Relaxed structures: Pt2Au13

One point defect at a time was put into Pt2Au13: Pt vacancy; Au vacancy (site 4 of 7); Au vacancy (site 6 of 7). The perfect cell has 30 atoms. Its lattice was held, and the atoms relaxed.

Pt2Au13 (P-1), relaxed in r2SCAN:
{"group": "P-1", "cell": {"a": 5.033, "b": 7.093, "c": 7.628, "alpha": 72.42, "beta": 83.65, "gamma": 89.8}, "sites": [["Au", "1a", 0, 0, 0], ["Au", "2i", 0.1327, 0.2618, 0.2061], ["Au", "2i", 0.1983, 0.3954, 0.8008], ["Au", "2i", 0.2636, 0.5302, 0.4016], ["Au", "2i", 0.3326, 0.6634, 0.9984], ["Au", "2i", 0.3968, 0.8013, 0.5967], ["Au", "2i", 0.4664, 0.9311, 0.2011], ["Pt", "2i", 0.066, 0.1309, 0.6006]]}

Pt2Au13 (P-1), relaxed in PBEsol:
{"group": "P-1", "cell": {"a": 4.983, "b": 7.027, "c": 7.566, "alpha": 72.28, "beta": 83.55, "gamma": 89.9}, "sites": [["Au", "1a", 0, 0, 0], ["Au", "2i", 0.1329, 0.2627, 0.2049], ["Au", "2i", 0.1988, 0.3965, 0.8005], ["Au", "2i", 0.264, 0.5309, 0.4012], ["Au", "2i", 0.3328, 0.6643, 0.9987], ["Au", "2i", 0.3972, 0.8011, 0.5972], ["Au", "2i", 0.4667, 0.9316, 0.2011], ["Pt", "2i", 0.066, 0.1312, 0.6001]]}

A neutral Pt vacancy in Pt2Au13 (P-1), 30-atom cell, relaxed in r2SCAN:
29
Lattice="5.0287 -7.0789 0.0149 -4.1843 2.2824 -7.2321 5.0368 7.1075 0.0009" pbc="T T T"
Au 2.55 -0.07 -7.212
Au 5.877 2.311 -7.198
Au 4.192 4.68 -7.219
Au 2.501 7.007 -7.193
Au 1.67 -2.462 -5.776
Au -1.698 2.32 -5.766
Au 3.392 2.344 -5.754
Au 1.673 4.66 -5.761
Au 0.002 -0.032 -5.739
Au 5.047 0.039 -5.678
Au 4.194 -2.385 -4.323
Au 2.515 -0.024 -4.305
Pt 0.847 2.313 -4.335
Au 4.24 4.694 -4.33
Au 2.454 7.127 -4.302
Au 3.362 -4.743 -2.916
Au 1.661 -2.421 -2.913
Pt 0 -0.015 -2.92
Pt 5.022 -0.039 -2.852
Au 3.431 2.335 -2.938
Au 1.678 4.676 -2.898
Au 5.884 2.335 -1.559
Au 7.555 0.004 -1.457
Au 0.851 2.32 -1.477
Au 4.221 4.747 -1.454
Au 4.184 -2.373 -1.407
Au 2.51 -0.018 -1.44
Au 5.037 0.021 0.005
Au 3.377 2.397 -0.021

A neutral Pt vacancy in Pt2Au13 (P-1), 30-atom cell, relaxed in PBEsol:
29
Lattice="4.985 -7.0175 0.0187 -4.1356 2.2754 -7.1638 4.9809 7.0372 -0.0161" pbc="T T T"
Au 2.485 6.955 -7.151
Au 2.529 -0.058 -7.147
Au 5.826 2.296 -7.14
Au 1.663 -2.427 -5.717
Au 0.007 -0.029 -5.693
Au -1.676 2.303 -5.716
Au 3.364 2.322 -5.707
Au 1.666 4.628 -5.723
Au 5.005 0.033 -5.645
Au 4.164 -2.362 -4.288
Au 2.494 -0.024 -4.271
Pt 0.842 2.297 -4.297
Au 4.194 4.652 -4.302
Au 2.44 7.055 -4.281
Au 3.329 -4.697 -2.886
Au 1.65 -2.394 -2.882
Pt 0.003 -0.01 -2.887
Au 3.393 2.315 -2.912
Au 1.664 4.64 -2.88
Pt 4.98 -0.031 -2.841
Au 0.841 2.306 -1.462
Au 5.824 2.316 -1.539
Au 4.149 -2.35 -1.407
Au 2.489 -0.014 -1.431
Au 7.48 0.002 -1.449
Au 4.172 4.698 -1.45
Au 4.987 0.016 0.001
Au 3.338 2.368 -0.023
Au 8.295 2.365 -0.005

A neutral Au vacancy (site 4 of 7) in Pt2Au13 (P-1), 30-atom cell, relaxed in r2SCAN:
29
Lattice="5.0287 -7.0789 0.0149 -4.1843 2.2824 -7.2321 5.0368 7.1075 0.0009" pbc="T T T"
Au 2.516 -0.098 -7.19
Au -1.673 2.31 -5.781
Au 3.363 2.332 -5.759
Au 1.692 4.648 -5.806
Au 1.693 -2.463 -5.691
Au -0.002 -0.05 -5.728
Au 5.038 -0.043 -5.735
Au 4.184 -2.373 -4.294
Au 2.467 -0.092 -4.272
Pt 0.834 2.312 -4.346
Pt 5.875 2.299 -4.337
Au 4.326 4.706 -4.255
Au 2.52 7.047 -4.303
Au 3.319 -4.678 -2.911
Pt -0.003 0.004 -2.881
Pt 5.022 -0.005 -2.878
Au 3.378 2.338 -2.912
Au 1.685 4.689 -2.906
Au 4.168 -2.336 -1.453
Au 2.484 -0.059 -1.477
Au 0.832 2.342 -1.497
Au 5.893 2.415 -1.531
Au 4.264 4.775 -1.463
Au 7.542 0.01 -1.435
Au 3.37 -4.685 0.01
Au 0.002 0.005 -0.002
Au 5.021 0.012 -0.005
Au 3.361 2.408 -0.018
Au 6.716 4.718 -0.039

A neutral Au vacancy (site 4 of 7) in Pt2Au13 (P-1), 30-atom cell, relaxed in PBEsol:
29
Lattice="4.985 -7.0175 0.0187 -4.1356 2.2754 -7.1638 4.9809 7.0372 -0.0161" pbc="T T T"
Au -0.798 -2.377 -7.149
Au 2.502 -0.08 -7.132
Au 1.682 4.619 -5.755
Au 0.007 -0.041 -5.686
Au 4.996 -0.038 -5.696
Au -1.653 2.296 -5.73
Au 3.334 2.312 -5.713
Au 1.683 -2.425 -5.645
Au 4.15 -2.353 -4.261
Pt 0.829 2.296 -4.305
Pt 5.823 2.288 -4.302
Au 2.495 6.988 -4.283
Au 2.454 -0.081 -4.242
Au 4.27 4.663 -4.24
Au 3.301 -4.643 -2.877
Pt 0.004 0.001 -2.859
Pt 4.978 -0.004 -2.862
Au 3.344 2.318 -2.887
Au 1.667 4.651 -2.884
Au 2.466 -0.053 -1.466
Au 0.823 2.323 -1.475
Au 5.836 2.386 -1.515
Au 4.213 4.719 -1.464
Au 4.128 -2.321 -1.444
Au 7.473 0.007 -1.433
Au 1.665 -2.359 -0.037
Au 0.001 0.003 -0.002
Au 4.973 0.009 -0.011
Au 3.326 2.375 -0.021

A neutral Au vacancy (site 6 of 7) in Pt2Au13 (P-1), 30-atom cell, relaxed in r2SCAN:
29
Lattice="5.0287 -7.0789 0.0149 -4.1843 2.2824 -7.2321 5.0368 7.1075 0.0009" pbc="T T T"
Au -0.819 -2.393 -7.218
Au 2.527 -0.097 -7.151
Au 0.833 2.285 -7.215
Au 0.861 9.379 -7.224
Au 1.692 -2.431 -5.766
Au -1.656 2.312 -5.774
Au 1.667 4.649 -5.791
Au 0.093 -0.045 -5.673
Au 4.999 -0.014 -5.697
Au 3.325 2.28 -5.746
Au 4.162 -2.297 -4.309
Pt 0.848 2.279 -4.328
Pt 5.87 2.318 -4.33
Au 4.212 4.702 -4.315
Au 2.52 7.06 -4.318
Au 3.356 2.265 -2.963
Au 3.367 -4.717 -2.902
Au 1.667 -2.339 -2.938
Pt 0.001 -0.001 -2.881
Pt 5.062 0.002 -2.875
Au 1.665 4.67 -2.92
Au 2.522 -0.027 -1.575
Au 0.849 2.323 -1.489
Au 5.867 2.358 -1.484
Au 4.217 -2.327 -1.426
Au 7.553 -0.002 -1.413
Au 4.195 4.752 -1.437
Au 1.684 -2.371 -0.005
Au 3.355 2.393 -0.017

A neutral Au vacancy (site 6 of 7) in Pt2Au13 (P-1), 30-atom cell, relaxed in PBEsol:
29
Lattice="4.985 -7.0175 0.0187 -4.1356 2.2754 -7.1638 4.9809 7.0372 -0.0161" pbc="T T T"
Au 0.835 2.276 -7.156
Au 0.851 9.303 -7.175
Au -0.802 -2.37 -7.145
Au 2.51 -0.08 -7.096
Au 1.686 -2.391 -5.707
Au 4.959 -0.016 -5.663
Au -1.637 2.301 -5.725
Au 3.3 2.265 -5.701
Au 1.657 4.618 -5.742
Au 0.09 -0.037 -5.636
Au 4.138 -2.29 -4.275
Pt 0.842 2.266 -4.291
Pt 5.815 2.301 -4.3
Au 4.172 4.66 -4.29
Au 2.494 6.999 -4.296
Au 3.34 -4.677 -2.87
Au 1.662 -2.316 -2.903
Pt 0.01 0 -2.862
Pt 5.007 0 -2.863
Au 3.324 2.253 -2.935
Au 1.651 4.636 -2.892
Au 2.501 -0.02 -1.546
Au 0.838 2.307 -1.471
Au 5.811 2.335 -1.475
Au 4.174 -2.314 -1.417
Au 7.48 -0.005 -1.415
Au 4.153 4.7 -1.439
Au 1.671 -2.345 -0.002
Au 3.318 2.362 -0.024
